Relaxed structures: AlWMo

Hydrostatic pressure was applied to AlWMo. The atoms and the lattice relaxed at each pressure.

AlWMo (Imm2), unstable to distortion according to a learned potential, relaxed in PBE (VASP):
{"group": "Imm2", "cell": {"a": 2.7, "b": 4.281, "c": 8.166}, "sites": [["Al", "2a", 0, 0, 0.9994], ["Mo", "2a", 0, 0, 0.6636], ["W", "2a", 0, 0, 0.3369]]}

AlWMo (Imm2), at 4 GPa, relaxed in PBE (VASP):
{"group": "Imm2", "cell": {"a": 2.685, "b": 4.253, "c": 8.119}, "sites": [["Al", "2a", 0, 0, 0.9995], ["Mo", "2a", 0, 0, 0.6637], ["W", "2a", 0, 0, 0.3369]]}

AlWMo (Imm2), at 8 GPa, relaxed in PBE (VASP):
{"group": "Imm2", "cell": {"a": 2.671, "b": 4.228, "c": 8.074}, "sites": [["Al", "2a", 0, 0, 0.9995], ["Mo", "2a", 0, 0, 0.6637], ["W", "2a", 0, 0, 0.3368]]}

AlWMo (Imm2), at 16 GPa, relaxed in PBE (VASP):
{"group": "Imm2", "cell": {"a": 2.646, "b": 4.183, "c": 7.993}, "sites": [["Al", "2a", 0, 0, 0.9995], ["Mo", "2a", 0, 0, 0.6637], ["W", "2a", 0, 0, 0.3368]]}
